Computed properties of InCuGa2O4 (P-6m2)

The starting structure is that of CuGaO2 (P6_3/mmc), with 1/2 of the Cu replaced by In in one ordered arrangement.

Structure relaxed by PBEsol in the program VASP. Relaxed separately: PBE+U (Quantum ESPRESSO; U = 5 eV on Cu 3d with ortho-atomic projectors) and the machine-learned potential MACE-MPA-0+D3(BJ).

Computing times, on virtual CPUs of a shared server
Method | k-points | One run
PBEsol (VASP) | 10×10×2 | not given
PBE+U (Quantum ESPRESSO) | 10×10×2 | 85 s on 8 CPUs
r2SCAN (VASP) | 10×10×2 | not given
MACE-MPA-0+D3(BJ) | n/a | under 1 s on 1 CPU
One run is the wall time to compute the 8-atom cell from scratch, at fixed geometry with those k-points, plus any analysis of its bands, orbitals and charges, which differs between methods.

The crystal is hexagonal (P-6m2). Its primitive cell in extended XYZ format, in Å:
8
Lattice="1.4927 0 2.5854 -2.9853 0 0 0 -12.2505 0" pbc="T T T"
O -1.493 -2.256 0.862
O 0 -7.969 1.724
O -1.493 -9.995 0.862
O 0 -4.282 1.724
Cu 0 -6.125 1.724
Ga 0 -8.978 0
Ga 0 -3.273 0
In -1.493 0 0.862

Ga has 6 O at 2.00 Å.

Property | PBEsol | PBE+U | MACE-MPA-0+D3(BJ)
Formation energy (eV/atom) | −1.473 | n/a | −1.551
Volume per atom (Å³) | 11.82 | 12.33 | 12.13
Bulk modulus (GPa) | 154 | n/a | 144
Shear modulus (GPa) | 68 | n/a | 62
Debye temperature from elasticity (K) | 464 | n/a | 445
Highest TO phonon at Γ (cm⁻¹) | 714 | n/a | 689

It has no band gap in PBEsol.

At 0 K, PBEsol finds no imaginary vibration at the zone centre.